Relaxed structures: K2CuSbBr6

In K2CuSbBr6, every Br atom was replaced by Cl or I. Each began in the structure of K2CuSbBr6, and the atoms and the lattice relaxed within its symmetry.

K2CuSbBr6 (Fm-3m), unstable to distortion according to a learned potential, relaxed in r2SCAN (VASP):
{"group": "Fm-3m", "cell": {"a": 10.816}, "sites": [["Br", "24e", 0, 0, 0.2414], ["Cu", "4a", 0, 0, 0], ["K", "8c", 0.25, 0.25, 0.25], ["Sb", "4b", 0, 0, 0.5]]}

K2CuSbBr6 (Fm-3m), unstable to distortion according to a learned potential, relaxed in PBEsol (Quantum ESPRESSO):
{"group": "Fm-3m", "cell": {"a": 10.698}, "sites": [["Br", "24e", 0, 0, 0.2398], ["Cu", "4a", 0, 0, 0], ["K", "8c", 0.25, 0.25, 0.25], ["Sb", "4b", 0, 0, 0.5]]}

K2CuSbCl6 (Fm-3m), unstable to distortion according to a learned potential, relaxed in r2SCAN (VASP):
{"group": "Fm-3m", "cell": {"a": 10.225}, "sites": [["Cl", "24e", 0, 0, 0.2413], ["Cu", "4a", 0, 0, 0], ["K", "8c", 0.25, 0.25, 0.25], ["Sb", "4b", 0, 0, 0.5]]}

K2CuSbI6 (Fm-3m), unstable to distortion according to a learned potential, relaxed in r2SCAN (VASP):
{"group": "Fm-3m", "cell": {"a": 11.673}, "sites": [["Cu", "4a", 0, 0, 0], ["I", "24e", 0, 0, 0.2418], ["K", "8c", 0.25, 0.25, 0.25], ["Sb", "4b", 0, 0, 0.5]]}

K2CuSbI6 (Fm-3m), unstable to distortion according to a learned potential, relaxed in PBEsol (Quantum ESPRESSO):
{"group": "Fm-3m", "cell": {"a": 11.478}, "sites": [["Cu", "4a", 0, 0, 0], ["I", "24e", 0, 0, 0.24], ["K", "8c", 0.25, 0.25, 0.25], ["Sb", "4b", 0, 0, 0.5]]}

K2CuSbCl6 (Fm-3m), held on the lattice of K2CuSbBr6, relaxed in r2SCAN (VASP):
{"group": "Fm-3m", "cell": {"a": 10.816}, "sites": [["Cl", "24e", 0, 0, 0.2472], ["Cu", "4a", 0, 0, 0], ["K", "8c", 0.25, 0.25, 0.25], ["Sb", "4b", 0, 0, 0.5]]}

K2CuSbCl6 (Fm-3m), held on the lattice of K2CuSbBr6, relaxed in PBEsol (Quantum ESPRESSO):
{"group": "Fm-3m", "cell": {"a": 10.695}, "sites": [["Cl", "24e", 0, 0, 0.2444], ["Cu", "4a", 0, 0, 0], ["K", "8c", 0.25, 0.25, 0.25], ["Sb", "4b", 0, 0, 0.5]]}
